Relaxed structures: YCuZnAl2

In YCuZnAl2, every Cu atom was replaced by Ag, Pt or Au. Each began in the structure of YCuZnAl2, and the atoms and the lattice relaxed within its symmetry.

YCuZnAl2 (I4mm), relaxed in N12 (VASP):
{"group": "I4mm", "cell": {"a": 4.048, "c": 10.62}, "sites": [["Al", "4b", 0, 0.5, 0.2449], ["Cu", "2a", 0, 0, 0.617], ["Y", "2a", 0, 0, 0.9986], ["Zn", "2a", 0, 0, 0.3937]]}

YCuZnAl2 (I4mm), relaxed in LDA (GPAW):
{"group": "I4mm", "cell": {"a": 3.999, "c": 10.486}, "sites": [["Al", "4b", 0, 0.5, 0.245], ["Cu", "2a", 0, 0, 0.616], ["Y", "2a", 0, 0, 0.9984], ["Zn", "2a", 0, 0, 0.3947]]}

YCuZnAl2 (I4mm), relaxed in r2SCAN+SOC (our DFT code):
{"group": "I4mm", "cell": {"a": 4.066, "c": 10.647}, "sites": [["Al", "4b", 0, 0.5, 0.2447], ["Cu", "2a", 0, 0, 0.6166], ["Y", "2a", 0, 0, 0.999], ["Zn", "2a", 0, 0, 0.3942]]}

YCuZnAl2 (I4mm), relaxed in HSE06 (our DFT code):
{"group": "I4mm", "cell": {"a": 4.089, "c": 10.719}, "sites": [["Al", "4b", 0, 0.5, 0.2445], ["Cu", "2a", 0, 0, 0.6175], ["Y", "2a", 0, 0, 0.9981], ["Zn", "2a", 0, 0, 0.3945]]}

YAgZnAl2 (I4mm), relaxed in PBEsol (our DFT code):
{"group": "I4mm", "cell": {"a": 4.094, "c": 11.163}, "sites": [["Ag", "2a", 0, 0, 0.6124], ["Al", "4b", 0, 0.5, 0.253], ["Y", "2a", 0, 0, 0.9909], ["Zn", "2a", 0, 0, 0.3898]]}

YAgZnAl2 (I4mm), relaxed in N12 (VASP):
{"group": "I4mm", "cell": {"a": 4.11, "c": 11.117}, "sites": [["Ag", "2a", 0, 0, 0.6126], ["Al", "4b", 0, 0.5, 0.2526], ["Y", "2a", 0, 0, 0.993], ["Zn", "2a", 0, 0, 0.3883]]}

YAgZnAl2 (I4mm), relaxed in LDA (GPAW):
{"group": "I4mm", "cell": {"a": 4.055, "c": 11.025}, "sites": [["Ag", "2a", 0, 0, 0.6123], ["Al", "4b", 0, 0.5, 0.253], ["Y", "2a", 0, 0, 0.9909], ["Zn", "2a", 0, 0, 0.3898]]}

YAgZnAl2 (I4mm), relaxed in r2SCAN+SOC (our DFT code):
{"group": "I4mm", "cell": {"a": 4.125, "c": 11.191}, "sites": [["Ag", "2a", 0, 0, 0.6129], ["Al", "4b", 0, 0.5, 0.2531], ["Y", "2a", 0, 0, 0.9909], ["Zn", "2a", 0, 0, 0.3891]]}

YAgZnAl2 (I4mm), relaxed in HSE06 (our DFT code):
{"group": "I4mm", "cell": {"a": 4.104, "c": 11.469}, "sites": [["Ag", "2a", 0, 0, 0.6113], ["Al", "4b", 0, 0.5, 0.2529], ["Y", "2a", 0, 0, 0.9918], ["Zn", "2a", 0, 0, 0.3903]]}

YPtZnAl2 (I4mm), relaxed in N12 (VASP):
{"group": "I4mm", "cell": {"a": 4.071, "c": 10.93}, "sites": [["Al", "4b", 0, 0.5, 0.247], ["Pt", "2a", 0, 0, 0.6181], ["Y", "2a", 0, 0, 0.9962], ["Zn", "2a", 0, 0, 0.3907]]}

YPtZnAl2 (I4mm), relaxed in LDA (GPAW):
{"group": "I4mm", "cell": {"a": 4.034, "c": 10.853}, "sites": [["Al", "4b", 0, 0.5, 0.2483], ["Pt", "2a", 0, 0, 0.617], ["Y", "2a", 0, 0, 0.9939], ["Zn", "2a", 0, 0, 0.3915]]}

YPtZnAl2 (I4mm), relaxed in HSE06 (our DFT code):
{"group": "I4mm", "cell": {"a": 4.133, "c": 10.939}, "sites": [["Al", "4b", 0, 0.5, 0.2455], ["Pt", "2a", 0, 0, 0.6206], ["Y", "2a", 0, 0, 0.9949], ["Zn", "2a", 0, 0, 0.3926]]}

YAuZnAl2 (I4mm), relaxed in PBEsol (our DFT code):
{"group": "I4mm", "cell": {"a": 4.094, "c": 11.113}, "sites": [["Al", "4b", 0, 0.5, 0.2515], ["Au", "2a", 0, 0, 0.6133], ["Y", "2a", 0, 0, 0.9937], ["Zn", "2a", 0, 0, 0.3891]]}

YAuZnAl2 (I4mm), relaxed in N12 (VASP):
{"group": "I4mm", "cell": {"a": 4.107, "c": 11.043}, "sites": [["Al", "4b", 0, 0.5, 0.2511], ["Au", "2a", 0, 0, 0.6141], ["Y", "2a", 0, 0, 0.9951], ["Zn", "2a", 0, 0, 0.3877]]}

YAuZnAl2 (I4mm), relaxed in LDA (GPAW):
{"group": "I4mm", "cell": {"a": 4.053, "c": 11.025}, "sites": [["Al", "4b", 0, 0.5, 0.2521], ["Au", "2a", 0, 0, 0.6128], ["Y", "2a", 0, 0, 0.9934], ["Zn", "2a", 0, 0, 0.3887]]}

YAuZnAl2 (I4mm), relaxed in r2SCAN+SOC (our DFT code):
{"group": "I4mm", "cell": {"a": 4.12, "c": 11.11}, "sites": [["Al", "4b", 0, 0.5, 0.2508], ["Au", "2a", 0, 0, 0.6145], ["Y", "2a", 0, 0, 0.9943], ["Zn", "2a", 0, 0, 0.3888]]}

YAuZnAl2 (I4mm), relaxed in HSE06 (our DFT code):
{"group": "I4mm", "cell": {"a": 4.12, "c": 11.265}, "sites": [["Al", "4b", 0, 0.5, 0.2507], ["Au", "2a", 0, 0, 0.6141], ["Y", "2a", 0, 0, 0.9938], ["Zn", "2a", 0, 0, 0.3897]]}

YAuZnAl2 (I4mm), held on the lattice of YCuZnAl2, relaxed in r2SCAN (our DFT code):
{"group": "I4mm", "cell": {"a": 4.066, "c": 10.647}, "sites": [["Al", "4b", 0, 0.5, 0.252], ["Au", "2a", 0, 0, 0.6153], ["Y", "2a", 0, 0, 0.9932], ["Zn", "2a", 0, 0, 0.3867]]}

YAuZnAl2 (I4mm), held on the lattice of YCuZnAl2, relaxed in PBEsol (our DFT code):
{"group": "I4mm", "cell": {"a": 4.04, "c": 10.613}, "sites": [["Al", "4b", 0, 0.5, 0.2523], ["Au", "2a", 0, 0, 0.6148], ["Y", "2a", 0, 0, 0.9927], ["Zn", "2a", 0, 0, 0.387]]}

YAuZnAl2 (I4mm), held on the lattice of YCuZnAl2, relaxed in N12 (VASP):
{"group": "I4mm", "cell": {"a": 4.048, "c": 10.619}, "sites": [["Al", "4b", 0, 0.5, 0.2519], ["Au", "2a", 0, 0, 0.6149], ["Y", "2a", 0, 0, 0.9946], ["Zn", "2a", 0, 0, 0.3858]]}

YAuZnAl2 (I4mm), held on the lattice of YCuZnAl2, relaxed in LDA (GPAW):
{"group": "I4mm", "cell": {"a": 3.999, "c": 10.486}, "sites": [["Al", "4b", 0, 0.5, 0.2529], ["Au", "2a", 0, 0, 0.6145], ["Y", "2a", 0, 0, 0.9925], ["Zn", "2a", 0, 0, 0.3864]]}

YAuZnAl2 (I4mm), held on the lattice of YCuZnAl2, relaxed in r2SCAN+SOC (our DFT code):
{"group": "I4mm", "cell": {"a": 4.066, "c": 10.647}, "sites": [["Al", "4b", 0, 0.5, 0.2515], ["Au", "2a", 0, 0, 0.6156], ["Y", "2a", 0, 0, 0.9934], ["Zn", "2a", 0, 0, 0.387]]}

YAuZnAl2 (I4mm), held on the lattice of YCuZnAl2, relaxed in HSE06 (our DFT code):
{"group": "I4mm", "cell": {"a": 4.089, "c": 10.72}, "sites": [["Al", "4b", 0, 0.5, 0.2512], ["Au", "2a", 0, 0, 0.6164], ["Y", "2a", 0, 0, 0.9923], ["Zn", "2a", 0, 0, 0.388]]}
